InGa3N3Sb (Pmm2)

This crystal was built from InGa3P3Sb (Pmm2; itself made from GaP by substitution) by replacing P by N.

Method
The geometry is from PBE (VASP, 520 eV cutoff) under symmetry constraints. Values from the machine-learned potential PET-OMat-S follow a separate relaxation.

Computing times, on virtual CPUs of a shared server
Method | k-points | One run
PBE (VASP) | 11×5×8 | 2.3 min on 2 CPUs
r2SCAN (VASP) | 11×5×8 | 3.1 min on 4 CPUs
PET-OMat-S | n/a | under 1 s on 1 CPU
One run is the wall time to compute the 8-atom cell from scratch, at fixed geometry with those k-points, plus any analysis of its bands, orbitals and charges, which differs between methods.

The density of states is a broadened average over interpolated bands, and can be 20% or more from the value at the Fermi level itself.

Structure
The crystal is orthorhombic (Pmm2). Its primitive cell in POSCAR format:
InGa3N3Sb
1.0
3.2864 0 0
0 0 -7.865
0 4.9689 0
N Ga In Sb
3 3 1 1
Direct
0 0.8081 0.2462
0 0.1919 0.2462
0.5 0 0.7455
0 0 0.9807
0.5 0.8177 0.4646
0.5 0.1823 0.4646
0 0.5 0.1669
0.5 0.5 0.6854

Properties
Property | Method and value
Formation energy (eV/atom) | PBE gives −0.067, PET-OMat-S gives −0.107
Volume per atom (Å³) | PBE gives 16.05, PET-OMat-S gives 16.01
Bulk modulus (GPa) | PET-OMat-S gives 99
Density of states at E_F (states/eV per atom) | PBE gives 0.13

It has no band gap in PBE.

Stability
At 0 K, PET-OMat-S finds no imaginary vibration in a supercell of 64 atoms.